Relaxed structures: Mg2Y3In

In Mg2Y3In, a fraction x of the Y atoms was replaced by Lu. Every composition used one cell of 6 atoms with 3 of these sites, and the atoms and the lattice relaxed.

Mg2Y3In (P-3m1), relaxed in LDA (VASP):
{"group": "P-3m1", "cell": {"a": 5.214, "c": 6.381}, "sites": [["In", "1b", 0, 0, 0.5], ["Mg", "2d", "1/3", "2/3", 0.8443], ["Y", "1a", 0, 0, 0], ["Y", "2d", "1/3", "2/3", 0.3336]]}

Mg2Y3In (P-3m1), relaxed in r2SCAN+D3(BJ)-ATM (our DFT code):
{"group": "P-3m1", "cell": {"a": 5.322, "c": 6.521}, "sites": [["In", "1b", 0, 0, 0.5], ["Mg", "2d", "1/3", "2/3", 0.8472], ["Y", "1a", 0, 0, 0], ["Y", "2d", "1/3", "2/3", 0.3348]]}

Mg2Y3In (P-3m1), relaxed in MS-PBEl (VASP):
{"group": "P-3m1", "cell": {"a": 5.365, "c": 6.569}, "sites": [["In", "1b", 0, 0, 0.5], ["Mg", "2d", "1/3", "2/3", 0.8481], ["Y", "1a", 0, 0, 0], ["Y", "2d", "1/3", "2/3", 0.3343]]}

Mg2Y3In (P-3m1), relaxed in WC (SIESTA):
{"group": "P-3m1", "cell": {"a": 5.284, "c": 6.473}, "sites": [["In", "1b", 0, 0, 0.5], ["Mg", "2d", "1/3", "2/3", 0.8457], ["Y", "1a", 0, 0, 0], ["Y", "2d", "1/3", "2/3", 0.3357]]}

Mg2Y2LuIn (P-3m1), relaxed in PBEsol (our DFT code):
{"group": "P-3m1", "cell": {"a": 5.238, "c": 6.412}, "sites": [["In", "1b", 0, 0, 0.5], ["Lu", "1a", 0, 0, 0], ["Mg", "2d", "1/3", "2/3", 0.8422], ["Y", "2d", "1/3", "2/3", 0.3266]]}

Mg2Y2LuIn (P-3m1), relaxed in LDA (VASP):
{"group": "P-3m1", "cell": {"a": 5.173, "c": 6.324}, "sites": [["In", "1b", 0, 0, 0.5], ["Lu", "1a", 0, 0, 0], ["Mg", "2d", "1/3", "2/3", 0.8417], ["Y", "2d", "1/3", "2/3", 0.3257]]}

Mg2Y2LuIn (P-3m1), relaxed in r2SCAN+D3(BJ)-ATM (our DFT code):
{"group": "P-3m1", "cell": {"a": 5.274, "c": 6.46}, "sites": [["In", "1b", 0, 0, 0.5], ["Lu", "1a", 0, 0, 0], ["Mg", "2d", "1/3", "2/3", 0.8436], ["Y", "2d", "1/3", "2/3", 0.3263]]}

Mg2Y2LuIn (P-3m1), relaxed in MS-PBEl (VASP):
{"group": "P-3m1", "cell": {"a": 5.301, "c": 6.524}, "sites": [["In", "1b", 0, 0, 0.5], ["Lu", "1a", 0, 0, 0], ["Mg", "2d", "1/3", "2/3", 0.8461], ["Y", "2d", "1/3", "2/3", 0.3275]]}

Mg2Y2LuIn (P-3m1), relaxed in HSE06 (our DFT code):
{"group": "P-3m1", "cell": {"a": 5.307, "c": 6.508}, "sites": [["In", "1b", 0, 0, 0.5], ["Lu", "1a", 0, 0, 0], ["Mg", "2d", "1/3", "2/3", 0.8438], ["Y", "2d", "1/3", "2/3", 0.3266]]}

Mg2Y2LuIn (P-3m1), relaxed in WC (SIESTA):
{"group": "P-3m1", "cell": {"a": 5.24, "c": 6.418}, "sites": [["In", "1b", 0, 0, 0.5], ["Lu", "1a", 0, 0, 0], ["Mg", "2d", "1/3", "2/3", 0.8438], ["Y", "2d", "1/3", "2/3", 0.3282]]}

Mg2YLu2In (P3m1), relaxed in PBEsol (our DFT code):
{"group": "P3m1", "cell": {"a": 5.198, "c": 6.375}, "sites": [["In", "1b", "1/3", "2/3", 0.5009], ["Lu", "1b", "1/3", "2/3", 0.0071], ["Lu", "1c", "2/3", "1/3", 0.327], ["Mg", "1a", 0, 0, 0.1553], ["Mg", "1c", "2/3", "1/3", 0.8437], ["Y", "1a", 0, 0, 0.6661]]}

Mg2YLu2In (P3m1), relaxed in LDA (VASP):
{"group": "P3m1", "cell": {"a": 5.131, "c": 6.288}, "sites": [["In", "1b", "1/3", "2/3", 0.5009], ["Lu", "1b", "1/3", "2/3", 0.0072], ["Lu", "1c", "2/3", "1/3", 0.3257], ["Mg", "1a", 0, 0, 0.1559], ["Mg", "1c", "2/3", "1/3", 0.8431], ["Y", "1a", 0, 0, 0.6672]]}

Mg2YLu2In (P3m1), relaxed in r2SCAN+D3(BJ)-ATM (our DFT code):
{"group": "P3m1", "cell": {"a": 5.229, "c": 6.415}, "sites": [["In", "1b", "1/3", "2/3", 0.5004], ["Lu", "1b", "1/3", "2/3", 0.0075], ["Lu", "1c", "2/3", "1/3", 0.3267], ["Mg", "1a", 0, 0, 0.154], ["Mg", "1c", "2/3", "1/3", 0.8452], ["Y", "1a", 0, 0, 0.6661]]}

Mg2YLu2In (P3m1), relaxed in MS-PBEl (VASP):
{"group": "P3m1", "cell": {"a": 5.256, "c": 6.454}, "sites": [["In", "1b", "1/3", "2/3", 0.4999], ["Lu", "1b", "1/3", "2/3", 0.01], ["Lu", "1c", "2/3", "1/3", 0.3292], ["Mg", "1a", 0, 0, 0.1503], ["Mg", "1c", "2/3", "1/3", 0.847], ["Y", "1a", 0, 0, 0.6635]]}

Mg2YLu2In (P3m1), relaxed in HSE06 (our DFT code):
{"group": "P3m1", "cell": {"a": 5.274, "c": 6.478}, "sites": [["In", "1b", "1/3", "2/3", 0.5008], ["Lu", "1b", "1/3", "2/3", 0.0066], ["Lu", "1c", "2/3", "1/3", 0.3273], ["Mg", "1a", 0, 0, 0.1531], ["Mg", "1c", "2/3", "1/3", 0.8457], ["Y", "1a", 0, 0, 0.6665]]}

Mg2Lu3In (P-3m1), relaxed in PBEsol (our DFT code):
{"group": "P-3m1", "cell": {"a": 5.159, "c": 6.328}, "sites": [["In", "1b", 0, 0, 0.5], ["Lu", "1a", 0, 0, 0], ["Lu", "2d", "1/3", "2/3", 0.3341], ["Mg", "2d", "1/3", "2/3", 0.8451]]}

Mg2Lu3In (P-3m1), relaxed in LDA (VASP):
{"group": "P-3m1", "cell": {"a": 5.09, "c": 6.243}, "sites": [["In", "1b", 0, 0, 0.5], ["Lu", "1a", 0, 0, 0], ["Lu", "2d", "1/3", "2/3", 0.3329], ["Mg", "2d", "1/3", "2/3", 0.8445]]}

Mg2Lu3In (P-3m1), relaxed in r2SCAN+D3(BJ)-ATM (our DFT code):
{"group": "P-3m1", "cell": {"a": 5.184, "c": 6.363}, "sites": [["In", "1b", 0, 0, 0.5], ["Lu", "1a", 0, 0, 0], ["Lu", "2d", "1/3", "2/3", 0.334], ["Mg", "2d", "1/3", "2/3", 0.8463]]}

Mg2Lu3In (P-3m1), relaxed in MS-PBEl (VASP):
{"group": "P-3m1", "cell": {"a": 5.229, "c": 6.359}, "sites": [["In", "1b", 0, 0, 0.5], ["Lu", "1a", 0, 0, 0], ["Lu", "2d", "1/3", "2/3", 0.3332], ["Mg", "2d", "1/3", "2/3", 0.8461]]}

Mg2Lu3In (P-3m1), relaxed in HSE06 (our DFT code):
{"group": "P-3m1", "cell": {"a": 5.241, "c": 6.446}, "sites": [["In", "1b", 0, 0, 0.5], ["Lu", "1a", 0, 0, 0], ["Lu", "2d", "1/3", "2/3", 0.3338], ["Mg", "2d", "1/3", "2/3", 0.8477]]}
